Relaxed structures: Ga2AsSb

In Ga2AsSb, one Ga atom in 18 (next to 3 As and 1 Sb) was replaced by Si, Zn or Cd. All runs used one cell of 36 atoms, in which the atoms and the lattice relaxed.

Si substituting for Ga (next to 3 As and 1 Sb) in Ga2AsSb (P3m1), 1 in 18, relaxed in PBE (VASP):
{"group": "R3m", "cell": {"a": 12.7, "c": 20.785}, "sites": [["As", "9b", 0.1073, 0.2147, 0.5957], ["As", "9b", 0.1101, 0.2202, 0.2651], ["As", "9b", 0.1108, 0.5554, 0.5965], ["Ga", "3a", 0, 0, 0.2271], ["Ga", "3a", 0, 0, 0.8951], ["Ga", "9b", 0.1092, 0.5546, 0.0524], ["Ga", "9b", 0.1097, 0.2194, 0.7171], ["Ga", "9b", 0.1106, 0.2212, 0.0496], ["Ga", "18c", 0.0012, 0.3319, 0.2267], ["Sb", "3a", 0, 0, 0.0976], ["Sb", "3a", 0, 0, 0.4337], ["Sb", "3a", 0, 0, 0.7658], ["Sb", "18c", 0.002, 0.3345, 0.7634], ["Si", "3a", 0, 0, 0.5608]]}

Zn substituting for Ga (next to 3 As and 1 Sb) in Ga2AsSb (P3m1), 1 in 18, relaxed in PBE (VASP):
{"group": "R3m", "cell": {"a": 12.621, "c": 20.943}, "sites": [["As", "9b", 0.1099, 0.555, 0.9296], ["As", "9b", 0.1103, 0.2206, 0.5969], ["As", "9b", 0.1109, 0.5554, 0.5973], ["Ga", "3a", 0, 0, 0.2274], ["Ga", "3a", 0, 0, 0.8937], ["Ga", "9b", 0.1095, 0.5548, 0.3818], ["Ga", "9b", 0.1096, 0.2192, 0.3819], ["Ga", "9b", 0.1103, 0.5552, 0.7166], ["Ga", "18c", 0.0001, 0.336, 0.2281], ["Sb", "3a", 0, 0, 0.098], ["Sb", "3a", 0, 0, 0.4336], ["Sb", "3a", 0, 0, 0.7641], ["Sb", "18c", 0.0002, 0.3346, 0.0985], ["Zn", "3a", 0, 0, 0.5616]]}

Cd substituting for Ga (next to 3 As and 1 Sb) in Ga2AsSb (P3m1), 1 in 18, relaxed in PBE (VASP):
{"group": "R3m", "cell": {"a": 12.682, "c": 21.003}, "sites": [["As", "9b", 0.1018, 0.5509, 0.2658], ["As", "9b", 0.1089, 0.5544, 0.9287], ["As", "9b", 0.111, 0.5555, 0.5974], ["Cd", "3a", 0, 0, 0.5612], ["Ga", "3a", 0, 0, 0.2275], ["Ga", "3a", 0, 0, 0.8931], ["Ga", "9b", 0.1072, 0.5536, 0.3835], ["Ga", "9b", 0.1104, 0.5552, 0.7168], ["Ga", "9b", 0.1107, 0.2214, 0.3807], ["Ga", "18c", 0.0032, 0.3353, 0.5615], ["Sb", "3a", 0, 0, 0.0979], ["Sb", "3a", 0, 0, 0.4274], ["Sb", "3a", 0, 0, 0.7631], ["Sb", "18c", 0.0007, 0.332, 0.4321]]}
